Relaxed structures: In2Ga2Se3Te

Shear strain was applied to In2Ga2Se3Te between [11-20] and [0001]. The strain is the decrease of the right angle between them, in hundredths of a radian. Only the atoms relaxed in the strained cells.

In2Ga2Se3Te (P3m1), +1.2% shear strain between [11-20] and [0001], relaxed in PBE+D3(BJ) (VASP):
8
Lattice="1.9826 0.0119 3.434 1.9826 0.0119 -3.434 0.0996 16.6017 0" pbc="T T T"
Te 2.016 1.445 -1.143
Se 2 6.756 -1.143
In 2.058 11.141 -1.146
Ga 2.057 13.769 -1.146
In 2.007 3.042 1.146
Ga 2.006 5.659 1.146
Se 2.066 9.819 1.143
Se 2.051 14.871 1.143

In2Ga2Se3Te (P3m1), +2.4% shear strain between [11-20] and [0001], relaxed in PBE+D3(BJ) (VASP):
8
Lattice="1.9826 0.0238 3.434 1.9826 0.0238 -3.434 0.1992 16.6017 0" pbc="T T T"
In 2.133 11.153 -1.152
Ga 2.131 13.78 -1.151
Te 2.049 1.458 -1.137
Se 2.017 6.767 -1.138
Se 2.148 9.831 1.137
Se 2.119 14.882 1.138
In 2.032 3.055 1.152
Ga 2.03 5.671 1.151

In2Ga2Se3Te (P3m1), +3.6% shear strain between [11-20] and [0001], relaxed in PBE+D3(BJ) (VASP):
8
Lattice="1.9826 0.0357 3.434 1.9826 0.0357 -3.434 0.2989 16.6017 0" pbc="T T T"
In 2.211 11.166 -1.167
Ga 2.203 13.792 -1.167
Te 2.083 1.47 -1.121
Se 2.032 6.778 -1.122
Se 2.234 9.844 1.122
Se 2.185 14.893 1.122
In 2.057 3.067 1.167
Ga 2.05 5.682 1.167
